Relaxed structures: ScPt7

In ScPt7, one Pt atom in 28 (next to 10 Pt and 2 Sc) was replaced by Ni, Pd or Au. All runs used one cell of 32 atoms, in which the atoms and the lattice relaxed.

ScPt7 (Fm-3m), relaxed in r2SCAN+rVV10:
{"group": "Fm-3m", "cell": {"a": 7.891}, "sites": [["Pt", "4b", 0, 0, 0.5], ["Pt", "24d", 0, 0.25, 0.25], ["Sc", "4a", 0, 0, 0]]}

ScPt7 (Fm-3m), relaxed in HISS:
{"group": "Fm-3m", "cell": {"a": 7.882}, "sites": [["Pt", "4b", 0, 0, 0.5], ["Pt", "24d", 0, 0.25, 0.25], ["Sc", "4a", 0, 0, 0]]}

ScPt7 (Fm-3m), relaxed in HSE06:
{"group": "Fm-3m", "cell": {"a": 7.904}, "sites": [["Pt", "4b", 0, 0, 0.5], ["Pt", "24d", 0, 0.25, 0.25], ["Sc", "4a", 0, 0, 0]]}

Ni substituting for Pt (next to 10 Pt and 2 Sc) in ScPt7 (Fm-3m), 1 in 28, relaxed in r2SCAN:
{"group": "Cmmm", "cell": {"a": 11.176, "b": 11.176, "c": 7.897}, "sites": [["Ni", "2b", 0, 0.5, 0], ["Pt", "2a", 0, 0, 0], ["Pt", "2c", 0, 0.5, 0.5], ["Pt", "2d", 0, 0, 0.5], ["Pt", "4e", 0.25, 0.25, 0], ["Pt", "4f", 0.25, 0.25, 0.5], ["Pt", "4h", 0.2489, 0.5, 0.5], ["Pt", "4i", 0, 0.2539, 0], ["Pt", "16r", 0.1238, 0.3771, 0.2453], ["Pt", "16r", 0.125, 0.1259, 0.2501], ["Sc", "4g", 0.249, 0.5, 0], ["Sc", "4j", 0, 0.251, 0.5]]}

Ni substituting for Pt (next to 10 Pt and 2 Sc) in ScPt7 (Fm-3m), 1 in 28, relaxed in PBEsol:
{"group": "Cmmm", "cell": {"a": 11.103, "b": 11.109, "c": 7.853}, "sites": [["Ni", "2b", 0, 0.5, 0], ["Pt", "2a", 0, 0, 0], ["Pt", "2c", 0, 0.5, 0.5], ["Pt", "2d", 0, 0, 0.5], ["Pt", "4e", 0.25, 0.25, 0], ["Pt", "4f", 0.25, 0.25, 0.5], ["Pt", "4h", 0.2491, 0.5, 0.5], ["Pt", "4i", 0, 0.2537, 0], ["Pt", "16r", 0.1238, 0.3769, 0.2459], ["Pt", "16r", 0.125, 0.1258, 0.2499], ["Sc", "4g", 0.2484, 0.5, 0], ["Sc", "4j", 0, 0.2508, 0.5]]}

Ni substituting for Pt (next to 10 Pt and 2 Sc) in ScPt7 (Fm-3m), 1 in 28, relaxed in r2SCAN+rVV10:
{"group": "Cmmm", "cell": {"a": 11.13, "b": 11.133, "c": 7.866}, "sites": [["Ni", "2b", 0, 0.5, 0], ["Pt", "2a", 0, 0, 0], ["Pt", "2c", 0, 0.5, 0.5], ["Pt", "2d", 0, 0, 0.5], ["Pt", "4e", 0.25, 0.25, 0], ["Pt", "4f", 0.25, 0.25, 0.5], ["Pt", "4h", 0.249, 0.5, 0.5], ["Pt", "4i", 0, 0.2538, 0], ["Pt", "16r", 0.1238, 0.3771, 0.2455], ["Pt", "16r", 0.125, 0.1259, 0.25], ["Sc", "4g", 0.2488, 0.5, 0], ["Sc", "4j", 0, 0.2509, 0.5]]}

Ni substituting for Pt (next to 10 Pt and 2 Sc) in ScPt7 (Fm-3m), 1 in 28, relaxed in HISS:
{"group": "Cmmm", "cell": {"a": 11.109, "b": 11.114, "c": 7.87}, "sites": [["Ni", "2b", 0, 0.5, 0], ["Pt", "2a", 0, 0, 0], ["Pt", "2c", 0, 0.5, 0.5], ["Pt", "2d", 0, 0, 0.5], ["Pt", "4e", 0.25, 0.25, 0], ["Pt", "4f", 0.25, 0.25, 0.5], ["Pt", "4h", 0.2484, 0.5, 0.5], ["Pt", "4i", 0, 0.2533, 0], ["Pt", "16r", 0.1236, 0.377, 0.2445], ["Pt", "16r", 0.1251, 0.1261, 0.2502], ["Sc", "4g", 0.2494, 0.5, 0], ["Sc", "4j", 0, 0.2513, 0.5]]}

Ni substituting for Pt (next to 10 Pt and 2 Sc) in ScPt7 (Fm-3m), 1 in 28, relaxed in HSE06:
{"group": "Cmmm", "cell": {"a": 11.133, "b": 11.147, "c": 7.892}, "sites": [["Ni", "2b", 0, 0.5, 0], ["Pt", "2a", 0, 0, 0], ["Pt", "2c", 0, 0.5, 0.5], ["Pt", "2d", 0, 0, 0.5], ["Pt", "4e", 0.25, 0.25, 0], ["Pt", "4f", 0.25, 0.25, 0.5], ["Pt", "4h", 0.2486, 0.5, 0.5], ["Pt", "4i", 0, 0.2535, 0], ["Pt", "16r", 0.1237, 0.377, 0.2453], ["Pt", "16r", 0.1251, 0.1259, 0.2502], ["Sc", "4g", 0.2484, 0.5, 0], ["Sc", "4j", 0, 0.251, 0.5]]}

Pd substituting for Pt (next to 10 Pt and 2 Sc) in ScPt7 (Fm-3m), 1 in 28, relaxed in r2SCAN:
{"group": "Cmmm", "cell": {"a": 11.181, "b": 11.207, "c": 7.93}, "sites": [["Pd", "2b", 0, 0.5, 0], ["Pt", "2a", 0, 0, 0], ["Pt", "2c", 0, 0.5, 0.5], ["Pt", "2d", 0, 0, 0.5], ["Pt", "4e", 0.25, 0.25, 0], ["Pt", "4f", 0.25, 0.25, 0.5], ["Pt", "4h", 0.2499, 0.5, 0.5], ["Pt", "4i", 0, 0.2504, 0], ["Pt", "16r", 0.1248, 0.3752, 0.25], ["Pt", "16r", 0.1251, 0.1252, 0.2498], ["Sc", "4g", 0.2493, 0.5, 0], ["Sc", "4j", 0, 0.25, 0.5]]}

Pd substituting for Pt (next to 10 Pt and 2 Sc) in ScPt7 (Fm-3m), 1 in 28, relaxed in PBEsol:
{"group": "Cmmm", "cell": {"a": 11.115, "b": 11.139, "c": 7.88}, "sites": [["Pd", "2b", 0, 0.5, 0], ["Pt", "2a", 0, 0, 0], ["Pt", "2c", 0, 0.5, 0.5], ["Pt", "2d", 0, 0, 0.5], ["Pt", "4e", 0.25, 0.25, 0], ["Pt", "4f", 0.25, 0.25, 0.5], ["Pt", "4h", 0.2499, 0.5, 0.5], ["Pt", "4i", 0, 0.2505, 0], ["Pt", "16r", 0.1248, 0.3752, 0.25], ["Pt", "16r", 0.1251, 0.1251, 0.2497], ["Sc", "4g", 0.2492, 0.5, 0], ["Sc", "4j", 0, 0.25, 0.5]]}

Pd substituting for Pt (next to 10 Pt and 2 Sc) in ScPt7 (Fm-3m), 1 in 28, relaxed in r2SCAN+rVV10:
{"group": "Cmmm", "cell": {"a": 11.138, "b": 11.163, "c": 7.897}, "sites": [["Pd", "2b", 0, 0.5, 0], ["Pt", "2a", 0, 0, 0], ["Pt", "2c", 0, 0.5, 0.5], ["Pt", "2d", 0, 0, 0.5], ["Pt", "4e", 0.25, 0.25, 0], ["Pt", "4f", 0.25, 0.25, 0.5], ["Pt", "4h", 0.2499, 0.5, 0.5], ["Pt", "4i", 0, 0.2505, 0], ["Pt", "16r", 0.1248, 0.3752, 0.25], ["Pt", "16r", 0.1251, 0.1251, 0.2498], ["Sc", "4g", 0.2492, 0.5, 0], ["Sc", "4j", 0, 0.25, 0.5]]}

Pd substituting for Pt (next to 10 Pt and 2 Sc) in ScPt7 (Fm-3m), 1 in 28, relaxed in HISS:
{"group": "Cmmm", "cell": {"a": 11.105, "b": 11.144, "c": 7.91}, "sites": [["Pd", "2b", 0, 0.5, 0], ["Pt", "2a", 0, 0, 0], ["Pt", "2c", 0, 0.5, 0.5], ["Pt", "2d", 0, 0, 0.5], ["Pt", "4e", 0.25, 0.25, 0], ["Pt", "4f", 0.25, 0.25, 0.5], ["Pt", "4h", 0.2498, 0.5, 0.5], ["Pt", "4i", 0, 0.2505, 0], ["Pt", "16r", 0.1248, 0.3752, 0.2503], ["Pt", "16r", 0.1252, 0.1252, 0.2497], ["Sc", "4g", 0.2486, 0.5, 0], ["Sc", "4j", 0, 0.2499, 0.5]]}

Pd substituting for Pt (next to 10 Pt and 2 Sc) in ScPt7 (Fm-3m), 1 in 28, relaxed in HSE06:
{"group": "Cmmm", "cell": {"a": 11.143, "b": 11.178, "c": 7.922}, "sites": [["Pd", "2b", 0, 0.5, 0], ["Pt", "2a", 0, 0, 0], ["Pt", "2c", 0, 0.5, 0.5], ["Pt", "2d", 0, 0, 0.5], ["Pt", "4e", 0.25, 0.25, 0], ["Pt", "4f", 0.25, 0.25, 0.5], ["Pt", "4h", 0.2498, 0.5, 0.5], ["Pt", "4i", 0, 0.2504, 0], ["Pt", "16r", 0.1248, 0.3752, 0.2502], ["Pt", "16r", 0.1251, 0.1252, 0.2497], ["Sc", "4g", 0.2489, 0.5, 0], ["Sc", "4j", 0, 0.2499, 0.5]]}

Au substituting for Pt (next to 10 Pt and 2 Sc) in ScPt7 (Fm-3m), 1 in 28, relaxed in r2SCAN:
{"group": "Cmmm", "cell": {"a": 11.212, "b": 11.224, "c": 7.939}, "sites": [["Au", "2b", 0, 0.5, 0], ["Pt", "2a", 0, 0, 0], ["Pt", "2c", 0, 0.5, 0.5], ["Pt", "2d", 0, 0, 0.5], ["Pt", "4e", 0.25, 0.25, 0], ["Pt", "4f", 0.25, 0.25, 0.5], ["Pt", "4h", 0.2497, 0, 0.5], ["Pt", "4i", 0, 0.2485, 0], ["Pt", "16r", 0.125, 0.1252, 0.2503], ["Pt", "16r", 0.1257, 0.3748, 0.2511], ["Sc", "4g", 0.2468, 0, 0], ["Sc", "4j", 0, 0.2504, 0.5]]}

Au substituting for Pt (next to 10 Pt and 2 Sc) in ScPt7 (Fm-3m), 1 in 28, relaxed in PBEsol:
{"group": "Cmmm", "cell": {"a": 11.143, "b": 11.159, "c": 7.887}, "sites": [["Au", "2b", 0, 0.5, 0], ["Pt", "2a", 0, 0, 0], ["Pt", "2c", 0, 0.5, 0.5], ["Pt", "2d", 0, 0, 0.5], ["Pt", "4e", 0.25, 0.25, 0], ["Pt", "4f", 0.25, 0.25, 0.5], ["Pt", "4h", 0.2499, 0, 0.5], ["Pt", "4i", 0, 0.2486, 0], ["Pt", "16r", 0.125, 0.1251, 0.2503], ["Pt", "16r", 0.1257, 0.3747, 0.2511], ["Sc", "4g", 0.2472, 0, 0], ["Sc", "4j", 0, 0.2503, 0.5]]}

Au substituting for Pt (next to 10 Pt and 2 Sc) in ScPt7 (Fm-3m), 1 in 28, relaxed in r2SCAN+rVV10:
{"group": "Cmmm", "cell": {"a": 11.167, "b": 11.183, "c": 7.905}, "sites": [["Au", "2b", 0, 0.5, 0], ["Pt", "2a", 0, 0, 0], ["Pt", "2c", 0, 0.5, 0.5], ["Pt", "2d", 0, 0, 0.5], ["Pt", "4e", 0.25, 0.25, 0], ["Pt", "4f", 0.25, 0.25, 0.5], ["Pt", "4h", 0.2498, 0, 0.5], ["Pt", "4i", 0, 0.2486, 0], ["Pt", "16r", 0.125, 0.1251, 0.2503], ["Pt", "16r", 0.1257, 0.3748, 0.251], ["Sc", "4g", 0.247, 0, 0], ["Sc", "4j", 0, 0.2503, 0.5]]}

Au substituting for Pt (next to 10 Pt and 2 Sc) in ScPt7 (Fm-3m), 1 in 28, relaxed in HISS:
{"group": "Cmmm", "cell": {"a": 11.142, "b": 11.143, "c": 7.929}, "sites": [["Au", "2b", 0, 0.5, 0], ["Pt", "2a", 0, 0, 0], ["Pt", "2c", 0, 0.5, 0.5], ["Pt", "2d", 0, 0, 0.5], ["Pt", "4e", 0.25, 0.25, 0], ["Pt", "4f", 0.25, 0.25, 0.5], ["Pt", "4h", 0.2499, 0.5, 0.5], ["Pt", "4i", 0, 0.249, 0], ["Pt", "16r", 0.1251, 0.1254, 0.2504], ["Pt", "16r", 0.1257, 0.3751, 0.2508], ["Sc", "4g", 0.2466, 0, 0], ["Sc", "4j", 0, 0.2508, 0.5]]}

Au substituting for Pt (next to 10 Pt and 2 Sc) in ScPt7 (Fm-3m), 1 in 28, relaxed in HSE06:
{"group": "Cmmm", "cell": {"a": 11.173, "b": 11.184, "c": 7.941}, "sites": [["Au", "2b", 0, 0.5, 0], ["Pt", "2a", 0, 0, 0], ["Pt", "2c", 0, 0.5, 0.5], ["Pt", "2d", 0, 0, 0.5], ["Pt", "4e", 0.25, 0.25, 0], ["Pt", "4f", 0.25, 0.25, 0.5], ["Pt", "4h", 0.2499, 0.5, 0.5], ["Pt", "4i", 0, 0.2488, 0], ["Pt", "16r", 0.1251, 0.1253, 0.2504], ["Pt", "16r", 0.1257, 0.3749, 0.2509], ["Sc", "4g", 0.2466, 0, 0], ["Sc", "4j", 0, 0.2507, 0.5]]}
